Relaxed structures: RhWO2S2

Films of RhWO2S2 with (010) faces were cut to different thicknesses. Each has the bulk's composition, and bare surfaces. Indices refer to the conventional cell of the ordered crystal (Cmmm). The in-plane lattice was held at the bulk's, and all atoms relaxed.

RhWO2S2 (Cmmm), relaxed in PBEsol (VASP):
{"group": "Cmmm", "cell": {"a": 6.681, "b": 7.969, "c": 3.166}, "sites": [["O", "4g", 0.1881, 0.5, 0], ["Rh", "2a", 0, 0, 0], ["S", "4j", 0, 0.2096, 0.5], ["W", "2c", 0, 0.5, 0.5]]}

The (010) surface of RhWO2S2 (Cmmm), 4.0 Å film, relaxed in PBEsol (VASP):
6
Lattice="3.167 0 0 0 6.6788 0 0 0 16.3632" pbc="T T F"
S 1.584 3.339 6.512
W 1.584 0 8.182
O 0 1.216 8.182
Rh 0 3.339 8.182
O 0 5.463 8.182
S 1.584 3.339 9.851

The (010) surface of RhWO2S2 (Cmmm), 8.0 Å film, relaxed in PBEsol (VASP):
12
Lattice="3.167 0 0 0 6.6788 0 0 0 20.3606" pbc="T T F"
S 1.584 3.339 6.413
O 0 1.234 8.043
Rh 0 3.339 8.024
O 0 5.445 8.043
W 1.584 0 8.37
S 1.584 3.339 9.843
S 1.584 0 10.517
W 1.584 3.339 11.99
Rh 0 0 12.337
O 0 2.105 12.318
O 0 4.574 12.318
S 1.584 0 13.947

The (010) surface of RhWO2S2 (Cmmm), 12.0 Å film, relaxed in PBEsol (VASP):
18
Lattice="3.167 0 0 0 6.6788 0 0 0 24.3581" pbc="T T F"
S 1.584 3.339 6.451
O 0 1.232 8.019
Rh 0 3.339 8.044
O 0 5.447 8.019
W 1.584 0 8.355
S 1.584 3.339 9.85
S 1.584 0 10.484
Rh 0 0 12.179
O 0 2.093 12.179
W 1.584 3.339 12.179
O 0 4.586 12.179
S 1.584 0 13.874
S 1.584 3.339 14.508
W 1.584 0 16.003
O 0 1.232 16.34
Rh 0 3.339 16.314
O 0 5.447 16.34
S 1.584 3.339 17.907

The (010) surface of RhWO2S2 (Cmmm), 16.0 Å film, relaxed in PBEsol (VASP):
24
Lattice="3.167 0 0 0 6.6788 0 0 0 28.3555" pbc="T T F"
S 1.584 3.339 6.386
O 0 1.227 8.004
Rh 0 3.339 7.984
O 0 5.452 8.004
W 1.584 0 8.388
S 1.584 3.339 9.8
S 1.584 0 10.54
W 1.584 3.339 12.052
Rh 0 0 12.239
O 0 2.089 12.153
O 0 4.589 12.153
S 1.584 0 13.896
S 1.584 3.339 14.459
Rh 0 3.339 16.116
O 0 1.25 16.202
O 0 5.429 16.202
W 1.584 0 16.303
S 1.584 3.339 17.816
S 1.584 0 18.556
W 1.584 3.339 19.968
Rh 0 0 20.371
O 0 2.112 20.352
O 0 4.567 20.352
S 1.584 0 21.97
